Computed properties of LiTlBr4 (C2/m)

This crystal was derived from LiTlCl4 (C2/m) by replacing Cl by Br.

We optimised the atoms and lattice with plane-wave rev-vdW-DF2 in VASP, keeping the symmetry. For comparison we relaxed it with the hybrid HSE06+D3(BJ) (VASP) and the machine-learned potential PET-OMat-S+D3(BJ).

Computing times, on virtual CPUs of a shared Intel Xeon server
Method | k-points | One run
rev-vdW-DF2 (VASP) | 7×5×7 | 1.7 min on 2 CPUs
HSEsol (VASP) | 4×3×4 | 4.2 min on 8 CPUs
HSE06+D3(BJ) (VASP) | 4×3×4 | 2.1 min on 16 CPUs
PET-OMat-S+D3(BJ) | n/a | under 1 s on 1 CPU
One run is the wall time to compute the 6-atom cell from scratch, at fixed geometry with those k-points, plus any analysis of its bands, orbitals and charges, which differs between methods. Semilocal runs correct the energies, forces and stresses of HSE06+D3(BJ) (VASP) for a coarse k-mesh, and a single run's time leaves them out.

Spin-orbit coupling is left out of the properties listed below, though the crystal holds Tl. The formation energy's elemental references include the Br2 molecule. HSE06+D3(BJ) (VASP): In tests on layered crystals, this functional made a layer's own lattice about 1% too small, and put the layers about 3% too close. The HSE06+D3(BJ) k-mesh is coarse, which can put its gap about 0.05 eV off.

The crystal is monoclinic (C2/m). Its primitive cell in JSON:
{"lattice_angstrom": [[0.0, 4.0501, 0.0], [-2.9305, 0.0, 6.0584], [6.9747, -2.0251, -0.1025]], "species": ["Li", "Br", "Br", "Br", "Br", "Tl"], "fractional": [[0.0, 0.0, 0.0], [0.1319, 0.8032, 0.2639], [0.8681, 0.1968, 0.7361], [0.3786, 0.714, 0.7571], [0.6214, 0.286, 0.2429], [0.5, 0.5, 0.0]]}

Property | Method and value
Band gap (eV) | rev-vdW-DF2 gives 1.05, HSE06+D3(BJ) gives 2.35
Formation energy (eV/atom) | rev-vdW-DF2 gives −1.075, HSE06+D3(BJ) gives −1.138, PET-OMat-S+D3(BJ) gives −1.118
Volume per atom (Å³) | rev-vdW-DF2 gives 28.32, HSE06+D3(BJ) gives 26.91, PET-OMat-S+D3(BJ) gives 28.10
Bulk modulus (GPa) | rev-vdW-DF2 gives 17, PET-OMat-S+D3(BJ) gives 17
Harmonic-mean electron mass (m_e) | rev-vdW-DF2 gives 0.304

In rev-vdW-DF2 the gap is direct; the valence edge is mainly Br p; the conduction edge is mainly Br p and Tl s.

At 0 K, rev-vdW-DF2 finds no imaginary vibration at the zone centre.